Relaxed structures: Sr2HfTiO6

Biaxial strain was applied to Sr2HfTiO6 in the (001) plane. Positive strain is tensile. The atoms and the rest of the lattice relaxed, so that the only stress is the imposed one.

Sr2HfTiO6 (P4mm), +1.5% biaxial strain in the (001) plane, relaxed in PBEsol (Quantum ESPRESSO):
{"group": "P4mm", "cell": {"a": 5.709, "c": 4.044}, "sites": [["Hf", "1b", 0.5, 0.5, 0.5044], ["O", "1a", 0, 0, 0.0255], ["O", "1b", 0.5, 0.5, 0.0096], ["O", "4d", 0.2429, 0.2429, 0.524], ["Sr", "2c", 0, 0.5, 0.9741], ["Ti", "1a", 0, 0, 0.4739]]}

Sr2HfTiO6 (P4mm), +3% biaxial strain in the (001) plane, relaxed in PBEsol (Quantum ESPRESSO):
{"group": "P4mm", "cell": {"a": 5.793, "c": 4.01}, "sites": [["Hf", "1b", 0.5, 0.5, 0.5058], ["O", "1a", 0, 0, 0.0251], ["O", "1b", 0.5, 0.5, 0.0097], ["O", "4d", 0.2432, 0.2432, 0.5223], ["Sr", "2c", 0, 0.5, 0.9755], ["Ti", "1a", 0, 0, 0.4771]]}

Sr2HfTiO6 (P4mm), +4.5% biaxial strain in the (001) plane, relaxed in PBEsol (Quantum ESPRESSO):
{"group": "P4mm", "cell": {"a": 5.878, "c": 3.983}, "sites": [["Hf", "1b", 0.5, 0.5, 0.5067], ["O", "1a", 0, 0, 0.0253], ["O", "1b", 0.5, 0.5, 0.0098], ["O", "4d", 0.2435, 0.2435, 0.5219], ["Sr", "2c", 0, 0.5, 0.9743], ["Ti", "1a", 0, 0, 0.4797]]}

Sr2HfTiO6 (P4mm), +4.5% biaxial strain in the (001) plane, other dimensions held, relaxed in PBEsol (Quantum ESPRESSO):
{"group": "P4mm", "cell": {"a": 5.878, "c": 4.087}, "sites": [["Hf", "1b", 0.5, 0.5, 0.5048], ["O", "1a", 0, 0, 0.0374], ["O", "1b", 0.5, 0.5, 0.0119], ["O", "4d", 0.2435, 0.2435, 0.5309], ["Sr", "2c", 0, 0.5, 0.9528], ["Ti", "1a", 0, 0, 0.4746]]}
